Relaxed structures: SrYAuSe3

Films of SrYAuSe3 with (010) faces were cut to different thicknesses. Each has the bulk's composition, and bare surfaces. Indices refer to the conventional cell of the ordered crystal (P21/m). The in-plane lattice was held at the bulk's, and all atoms relaxed.

SrYAuSe3 (P21/m), relaxed in r2SCAN+D3(BJ):
{"group": "P2_1/m", "cell": {"a": 8.276, "b": 4.113, "c": 9.304, "beta": 104.59}, "sites": [["Au", "2e", 0.108, 0.75, 0.5814], ["Se", "2e", 0.0877, 0.75, 0.8619], ["Se", "2e", 0.2807, 0.25, 0.519], ["Se", "2e", 0.434, 0.25, 0.15], ["Sr", "2e", 0.2043, 0.75, 0.2489], ["Y", "2e", 0.3202, 0.25, 0.8318]]}

The (010) surface of SrYAuSe3 (P21/m), 4.1 Å film, relaxed in HSE06:
12
Lattice="9.3599 -0.017 0 -2.0502 8.1039 0 0 0 15.0412" pbc="T T F"
Se -0.687 7.493 5.719
Se -0.577 2.947 6.005
Au 1.595 8.057 6.676
Y 0.334 5.318 6.975
Sr 6.011 6.561 7.132
Se 3.03 5.774 7.389
Se 4.28 2.313 7.653
Sr 1.298 1.525 7.91
Y 6.976 2.768 8.067
Au 5.714 0.03 8.366
Se 7.887 5.14 9.037
Se 7.997 0.594 9.322

The (010) surface of SrYAuSe3 (P21/m), 4.1 Å film, relaxed in PBEsol:
12
Lattice="9.2806 0.0003 0 -2.0184 7.9244 0 0 0 15.0412" pbc="T T F"
Se -0.646 7.371 5.694
Se -0.603 2.817 6.031
Au 1.584 7.904 6.722
Y 0.355 5.186 6.939
Sr 5.986 6.456 7.061
Se 3.044 5.594 7.373
Se 4.218 2.33 7.668
Sr 1.276 1.469 7.98
Y 6.907 2.739 8.102
Au 5.678 0.021 8.32
Se 7.865 5.108 9.01
Se 7.908 0.553 9.347

The (010) surface of SrYAuSe3 (P21/m), 4.1 Å film, relaxed in r2SCAN:
12
Lattice="9.3428 -0.0473 0 -2.0726 8.1267 0 0 0 15.0412" pbc="T T F"
Se -0.705 7.524 5.721
Se -0.593 2.963 5.994
Au 1.543 8.099 6.735
Y 0.318 5.337 6.975
Sr 5.984 6.527 7.124
Se 3.012 5.729 7.423
Se 4.258 2.35 7.618
Sr 1.286 1.552 7.917
Y 6.952 2.743 8.066
Au 5.727 -0.02 8.307
Se 7.863 5.116 9.047
Se 7.975 0.555 9.32

The (010) surface of SrYAuSe3 (P21/m), 4.1 Å film, relaxed in r2SCAN+D3(BJ):
12
Lattice="9.3053 -0.0356 0 -2.0545 8.0154 0 0 0 15.0412" pbc="T T F"
Se -0.679 7.443 5.673
Se -0.626 2.856 6.022
Au 3.612 -0.009 6.716
Y 0.333 5.246 6.916
Sr 5.974 6.489 7.063
Se 3.025 5.636 7.363
Se 4.226 2.344 7.679
Sr 1.277 1.49 7.978
Y 6.918 2.734 8.125
Au 3.639 7.989 8.325
Se 7.877 5.123 9.02
Se 7.93 0.537 9.368

The (010) surface of SrYAuSe3 (P21/m), 6.1 Å film, relaxed in HSE06:
18
Lattice="9.3599 -0.017 0 -2.0502 8.1039 0 0 0 17.0824" pbc="T T F"
Se 5.341 1.145 5.902
Se 0.532 3.546 6.437
Se -0.923 7.228 6.471
Sr 5.237 6.877 6.614
Y 7.396 2.797 6.7
Au 1.531 7.527 6.766
Se 8.075 0.887 8.541
Au 5.192 1.163 8.541
Sr 1.631 1.56 8.541
Se 6.461 4.618 8.541
Y 0.045 5.505 8.541
Se 2.938 5.988 8.541
Au 1.531 7.527 10.317
Y 7.396 2.797 10.382
Sr 5.237 6.877 10.468
Se 0.532 3.546 10.646
Se -0.923 7.228 10.611
Se 5.341 1.145 11.181

The (010) surface of SrYAuSe3 (P21/m), 6.1 Å film, relaxed in PBEsol:
18
Lattice="9.2806 0.0003 0 -2.0184 7.9244 0 0 0 17.0824" pbc="T T F"
Se 5.254 1.137 5.93
Se 0.535 3.481 6.439
Se -0.896 7.134 6.477
Sr 5.19 6.732 6.619
Y 7.325 2.756 6.713
Au 1.564 7.292 6.864
Se 8.049 0.867 8.541
Au 5.184 1.161 8.541
Sr 1.676 1.574 8.541
Se 6.389 4.564 8.541
Y 0.004 5.386 8.541
Se 2.934 5.767 8.541
Au 1.564 7.292 10.218
Y 7.325 2.756 10.369
Sr 5.19 6.732 10.464
Se 0.535 3.481 10.644
Se -0.896 7.134 10.606
Se 5.254 1.137 11.152

The (010) surface of SrYAuSe3 (P21/m), 6.1 Å film, relaxed in r2SCAN:
18
Lattice="9.3428 -0.0473 0 -2.0726 8.1267 0 0 0 17.0824" pbc="T T F"
Se 5.293 1.137 5.915
Se 0.523 3.561 6.433
Se -0.939 7.272 6.452
Sr 5.229 6.885 6.605
Y 7.361 2.782 6.699
Au 1.517 7.461 6.847
Se 8.068 0.875 8.541
Au 5.139 1.196 8.541
Sr 1.659 1.575 8.541
Se 6.426 4.615 8.541
Y -0.002 5.507 8.541
Se 2.946 5.948 8.541
Au 1.517 7.461 10.236
Y 7.361 2.782 10.383
Sr 5.229 6.885 10.477
Se 0.523 3.561 10.65
Se -0.939 7.272 10.631
Se 5.293 1.137 11.167

The (010) surface of SrYAuSe3 (P21/m), 6.1 Å film, relaxed in r2SCAN+D3(BJ):
18
Lattice="9.3053 -0.0356 0 -2.0545 8.0154 0 0 0 17.0824" pbc="T T F"
Se 5.27 1.154 5.902
Se 0.57 3.501 6.425
Se -0.948 7.142 6.447
Sr 5.18 6.768 6.601
Y 7.364 2.76 6.688
Au 1.5 7.417 6.801
Se 8.028 0.856 8.541
Au 5.115 1.196 8.541
Sr 1.663 1.552 8.541
Se 6.41 4.555 8.541
Y 0.035 5.433 8.541
Se 2.926 5.866 8.541
Au 1.5 7.417 10.281
Y 7.364 2.76 10.394
Sr 5.18 6.768 10.482
Se -0.948 7.142 10.635
Se 0.57 3.501 10.657
Se 5.27 1.154 11.18

The (010) surface of SrYAuSe3 (P21/m), 8.2 Å film, relaxed in HSE06:
24
Lattice="9.3599 -0.017 0 -2.0502 8.1039 0 0 0 19.1236" pbc="T T F"
Se -1.216 7.092 6.018
Se -0.743 3.201 6.072
Se 3.801 2.317 6.88
Sr 5.449 6.58 7.027
Au 2.254 8.034 7.054
Se 2.628 5.64 7.36
Y 6.504 2.45 7.505
Sr 0.997 1.369 7.735
Y -0.233 5.352 7.789
Se 6.6 4.651 9.085
Se 7.565 0.636 9.161
Au 4.043 2.428 9.371
Au 3.267 5.659 9.753
Se 0.71 3.436 10.038
Se -0.255 7.451 9.963
Y 7.543 2.735 11.335
Sr 6.313 6.718 11.388
Y 0.806 5.637 11.619
Se 4.682 2.447 11.764
Au 5.056 0.053 12.07
Sr 1.861 1.507 12.097
Se 3.509 5.77 12.243
Se 8.526 0.995 13.106
Se 8.053 4.886 13.052

The (010) surface of SrYAuSe3 (P21/m), 8.2 Å film, relaxed in PBEsol:
24
Lattice="9.2806 0.0003 0 -2.0184 7.9244 0 0 0 19.1236" pbc="T T F"
Se -1.176 6.933 6.02
Se 8.429 3.109 6.112
Se 3.668 2.354 6.819
Sr 5.399 6.448 7.019
Au 2.189 7.912 7.128
Se 2.604 5.536 7.465
Y 6.343 2.357 7.567
Sr 0.943 1.349 7.737
Y -0.256 5.221 7.827
Se 6.514 4.571 9.115
Se 7.493 0.596 9.2
Au 3.882 2.468 9.311
Au 3.38 5.457 9.813
Se -0.231 7.328 9.924
Se 0.748 3.354 10.008
Y 7.518 2.704 11.297
Sr 6.32 6.575 11.386
Y 0.919 5.568 11.557
Se 4.658 2.389 11.658
Au 5.073 0.013 11.996
Sr 1.863 1.476 12.105
Se 3.594 5.571 12.304
Se -1.167 4.816 13.012
Se 8.439 0.992 13.103

The (010) surface of SrYAuSe3 (P21/m), 8.2 Å film, relaxed in r2SCAN:
24
Lattice="9.3428 -0.0473 0 -2.0726 8.1267 0 0 0 19.1236" pbc="T T F"
Se -1.221 7.115 6.016
Se -0.779 3.19 6.083
Se 3.742 2.326 6.847
Sr 5.408 6.59 7.013
Au 2.214 8.071 7.083
Se 2.594 5.672 7.395
Y 6.442 2.411 7.521
Sr 0.975 1.367 7.751
Y -0.268 5.356 7.787
Se 6.554 4.639 9.08
Se 7.534 0.604 9.174
Au 3.984 2.451 9.345
Au 3.286 5.629 9.778
Se -0.264 7.475 9.949
Se 0.716 3.44 10.044
Y 7.538 2.724 11.337
Sr 6.296 6.713 11.372
Y 0.828 5.668 11.602
Se 4.676 2.408 11.729
Au 5.056 0.009 12.041
Sr 1.862 1.489 12.11
Se 3.528 5.753 12.276
Se 8.049 4.89 13.041
Se 8.491 0.965 13.108

The (010) surface of SrYAuSe3 (P21/m), 8.2 Å film, relaxed in r2SCAN+D3(BJ):
24
Lattice="9.3053 -0.0356 0 -2.0545 8.0154 0 0 0 19.1236" pbc="T T F"
Se -1.182 7.023 6.002
Se -0.805 3.139 6.078
Se 3.702 2.338 6.816
Sr 5.402 6.497 6.975
Au 2.196 7.977 7.079
Se 2.599 5.593 7.431
Y 6.391 2.369 7.524
Sr 0.961 1.357 7.753
Y -0.258 5.282 7.801
Se 6.528 4.592 9.081
Se 7.498 0.58 9.175
Au 3.932 2.434 9.319
Au 3.319 5.546 9.805
Se -0.247 7.399 9.948
Se 0.723 3.388 10.042
Y 7.509 2.697 11.322
Sr 6.29 6.622 11.371
Y 0.86 5.611 11.6
Se 4.652 2.387 11.693
Au 5.055 0.003 12.044
Sr 1.849 1.483 12.149
Se 3.549 5.642 12.308
Se -1.25 4.876 13.045
Se 8.432 0.957 13.121

The (010) surface of SrYAuSe3 (P21/m), 10.2 Å film, relaxed in HSE06:
30
Lattice="9.3599 -0.017 0 -2.0502 8.1039 0 0 0 21.1648" pbc="T T F"
Se 5.857 0.925 5.133
Au 3.684 0.194 6.036
Se 0.475 3.488 6.402
Se -0.678 7.483 6.421
Sr 5.447 6.861 6.503
Y 7.348 2.587 6.713
Y 0.108 5.54 8.266
Se 2.988 6.092 8.31
Se 6.608 4.618 8.386
Sr 1.616 1.579 8.511
Se 7.857 0.777 8.701
Au 4.949 0.53 8.878
Se 4.261 2.283 10.582
Y 7.094 2.728 10.582
Se 0.407 3.635 10.582
Sr 5.174 6.376 10.582
Au 1.787 6.656 10.582
Se -0.709 7.247 10.582
Au 4.949 0.53 12.287
Se 7.857 0.777 12.464
Sr 1.616 1.579 12.654
Se 6.608 4.618 12.778
Y 0.108 5.54 12.899
Se 2.988 6.092 12.854
Y 7.348 2.587 14.452
Sr 5.447 6.861 14.662
Se -0.678 7.483 14.744
Se 0.475 3.488 14.763
Au 3.684 0.194 15.128
Se 5.857 0.925 16.032

The (010) surface of SrYAuSe3 (P21/m), 10.2 Å film, relaxed in PBEsol:
30
Lattice="9.2806 0.0003 0 -2.0184 7.9244 0 0 0 21.1648" pbc="T T F"
Se 5.719 0.899 5.283
Au 3.652 0.099 6.331
Se 0.493 3.447 6.44
Se -0.736 7.36 6.491
Sr 5.316 6.634 6.57
Y 7.323 2.519 6.789
Y 0.116 5.469 8.325
Se 6.572 4.527 8.432
Se 2.955 5.864 8.387
Sr 1.692 1.631 8.542
Se 7.819 0.689 8.737
Au 5.074 0.609 8.831
Se 4.217 2.279 10.582
Y 7.025 2.645 10.582
Se 0.391 3.571 10.582
Sr 5.091 6.177 10.582
Au 1.784 6.735 10.582
Se -0.712 7.182 10.582
Au 5.074 0.609 12.334
Se 7.819 0.689 12.427
Sr 1.692 1.631 12.622
Se 6.572 4.527 12.732
Y 0.116 5.469 12.84
Se 2.955 5.864 12.778
Y 7.323 2.519 14.375
Sr 5.316 6.634 14.595
Se 0.493 3.447 14.725
Se -0.736 7.36 14.674
Au 3.652 0.099 14.833
Se 5.719 0.899 15.882

The (010) surface of SrYAuSe3 (P21/m), 10.2 Å film, relaxed in r2SCAN:
30
Lattice="9.3428 -0.0473 0 -2.0726 8.1267 0 0 0 21.1648" pbc="T T F"
Se 5.837 0.893 5.134
Au 3.69 0.189 6.114
Se 0.461 3.503 6.392
Se -0.704 7.497 6.42
Sr 5.434 6.851 6.502
Y 7.315 2.569 6.719
Y 0.104 5.557 8.267
Se 2.984 6.065 8.315
Se 6.577 4.602 8.394
Sr 1.616 1.595 8.5
Se 7.845 0.755 8.698
Au 4.856 0.513 8.838
Se 4.239 2.255 10.582
Y 7.082 2.705 10.582
Se 0.407 3.646 10.582
Sr 5.168 6.394 10.582
Au 1.771 6.677 10.582
Se -0.725 7.281 10.582
Au 4.856 0.513 12.326
Se 7.845 0.755 12.467
Sr 1.616 1.595 12.665
Se 6.577 4.602 12.771
Y 0.104 5.557 12.897
Se 2.984 6.065 12.85
Y 7.315 2.569 14.446
Sr 5.434 6.851 14.662
Se -0.704 7.497 14.745
Se 0.461 3.503 14.773
Au 3.69 0.189 15.05
Se 5.837 0.893 16.03

The (010) surface of SrYAuSe3 (P21/m), 10.2 Å film, relaxed in r2SCAN+D3(BJ):
30
Lattice="9.3053 -0.0356 0 -2.0545 8.0154 0 0 0 21.1648" pbc="T T F"
Se 5.791 0.894 5.154
Au 3.655 0.185 6.151
Se 0.493 3.47 6.389
Se -0.731 7.417 6.431
Sr 5.379 6.716 6.503
Y 7.321 2.529 6.723
Y 0.105 5.501 8.276
Se 2.973 5.949 8.335
Se 6.562 4.54 8.398
Sr 1.644 1.605 8.517
Se 7.818 0.716 8.703
Au 4.893 0.544 8.837
Se 4.217 2.275 10.582
Y 7.052 2.656 10.582
Se 0.402 3.602 10.582
Sr 5.141 6.272 10.582
Au 1.768 6.638 10.582
Se -0.726 7.213 10.582
Au 4.893 0.544 12.328
Se 7.818 0.716 12.462
Sr 1.644 1.605 12.648
Se 6.562 4.54 12.767
Se 2.973 5.949 12.83
Y 0.105 5.501 12.888
Y 7.321 2.529 14.441
Sr 5.379 6.716 14.662
Se -0.731 7.417 14.734
Se 0.493 3.47 14.775
Au 3.655 0.185 15.014
Se 5.791 0.894 16.011
